Relaxed structures: MnB2

In MnB2, one B atom in 16 was replaced by C or Cl. All runs used one cell of 24 atoms, in which the atoms and the lattice relaxed.

C substituting for B in MnB2 (P6/mmm), 1 in 16, spin-polarized, relaxed in PBE (VASP):
{"group": "P-6m2", "cell": {"a": 5.944, "c": 6.021}, "sites": [["B", "1c", "1/3", "2/3", 0], ["B", "1d", "1/3", "2/3", 0.5], ["B", "1e", "2/3", "1/3", 0], ["B", "3j", 0.166, 0.3321, 0], ["B", "3j", 0.3332, 0.1666, 0], ["B", "3k", 0.1668, 0.3337, 0.5], ["B", "3k", 0.3478, 0.1739, 0.5], ["C", "1f", "2/3", "1/3", 0.5], ["Mn", "2g", 0, 0, 0.2465], ["Mn", "6n", 0.0069, 0.5035, 0.236]]}

Cl substituting for B in MnB2 (P6/mmm), 1 in 16, spin-polarized, relaxed in PBE (VASP):
{"group": "P3m1", "cell": {"a": 6.11, "c": 6.36}, "sites": [["B", "1b", "1/3", "2/3", 0.2685], ["B", "1b", "1/3", "2/3", 0.7675], ["B", "1c", "2/3", "1/3", 0.275], ["B", "3d", 0.1679, 0.3357, 0.2466], ["B", "3d", 0.174, 0.348, 0.7704], ["B", "3d", 0.1997, 0.0998, 0.685], ["B", "3d", 0.337, 0.1685, 0.2436], ["Cl", "1c", "2/3", "1/3", 0.8345], ["Mn", "1a", 0, 0, 0.0001], ["Mn", "1a", 0, 0, 0.4023], ["Mn", "3d", 0.0101, 0.5051, 0.4968], ["Mn", "3d", 0.0281, 0.514, 0.0417]]}
